Relaxed structures: Cu2O

Films of Cu2O with (111) faces were cut to different thicknesses. Each has the bulk's composition, and bare surfaces. The in-plane lattice was held at the bulk's, and all atoms relaxed.

The (111) surface of Cu2O (Pn-3m), 9.9 Å film, relaxed in PBE (Quantum ESPRESSO):
24
Lattice="6.0752 0 0 -3.0376 5.2612 0 0 0 21.7056" pbc="T T F"
O 0 3.507 6.429
Cu 0 1.814 7.123
Cu -1.467 4.354 7.123
Cu 1.467 4.354 7.123
Cu 3.038 1.754 7.168
O 0 0 7.608
O 3.038 1.754 9.067
Cu 0 0 9.491
Cu -1.516 2.632 9.689
Cu 1.516 2.632 9.689
Cu 0 5.258 9.689
O 0 3.507 10.338
O 0 0 11.368
Cu 1.516 0.875 12.017
Cu 4.56 0.875 12.017
Cu 3.038 3.511 12.017
Cu 0 3.507 12.215
O 3.038 1.754 12.639
O 0 3.507 14.098
Cu 3.038 1.754 14.538
Cu 0 1.694 14.583
Cu -1.571 4.414 14.583
Cu 1.571 4.414 14.583
O 0 0 15.277
